CaLuSi2 (Amm2)

This crystal was modelled from YSi (Cmcm) by replacing 50% of the Y by Lu in an ordered pattern, then replacing Y by Ca.

r2SCAN: meta-GGA DFT (our DFT code), gave the structure
HSE06: hybrid DFT (our DFT code), relaxed for itself
PBEsol: plane-wave DFT (our DFT code), relaxed for itself
PET-OMat-S: machine-learned potential, relaxed for itself

Computing times, on virtual CPUs of a shared AMD EPYC server
Method | k-points | One run
r2SCAN (our DFT code) | 10×10×10 | 84 s on 1 CPU
PBEsol (our DFT code) | 10×10×10 | 42 s on 1 CPU
MS-B86bl (VASP) | 10×10×10 | not given
r2SCAN+D3(BJ) (our DFT code) | 10×10×10 | 53 s on 1 CPU
HSEsol (our DFT code) | 8×8×8 | 50 s on 4 CPUs
HSE06 (our DFT code) | 8×8×8 | 50 s on 4 CPUs
PET-OMat-S | n/a | under 1 s on 1 CPU
One run is the wall time to compute the 4-atom cell from scratch, at fixed geometry with those k-points, plus any analysis of its bands, orbitals and charges, which differs between methods.

HSE06 tends to make a metal's bands too wide and its moments too large, so a GGA is often nearer to measurement. The density of states is a broadened average over interpolated bands, and can be 20% or more from the value at the Fermi level itself.

The crystal is orthorhombic (Amm2). Its primitive cell in POSCAR format:
CaLuSi2
1.0
0 0 -3.7896
-2.1574 5.2594 0
2.1574 5.2594 0
Si Lu Ca
2 1 1
Direct
0.75 0.4295 0.4295
0.25 0.5768 0.5768
0.75 0.1369 0.1369
0.25 0.8567 0.8567

At 0 K, PBEsol finds no imaginary vibration at the zone centre.

Formation energy (eV/atom): r2SCAN gives −0.663, HSE06 gives −0.623, PBEsol gives −0.664, PET-OMat-S gives −0.601
Volume per atom (Å³): r2SCAN gives 21.50, HSE06 gives 21.65, PBEsol gives 20.91, PET-OMat-S gives 21.65
Bulk modulus (GPa): r2SCAN gives 77, HSE06 gives 75, PBEsol gives 78, PET-OMat-S gives 73
Density of states at E_F (states/eV per atom): r2SCAN gives 0.48, HSE06 gives 0.41, PBEsol gives 0.50
Shear modulus (GPa): r2SCAN gives 57, HSE06 gives 57, PBEsol gives 56, PET-OMat-S gives 50
Debye temperature from elasticity (K): r2SCAN gives 390, HSE06 gives 391, PBEsol gives 384, PET-OMat-S gives 365

It has no band gap in r2SCAN, and the states at the Fermi level are mainly Lu d and Si p. It has none in HSEsol or HSE06 either. Local-orbital optB88-vdW in the program CP2K has no result, as it failed a test of convergence.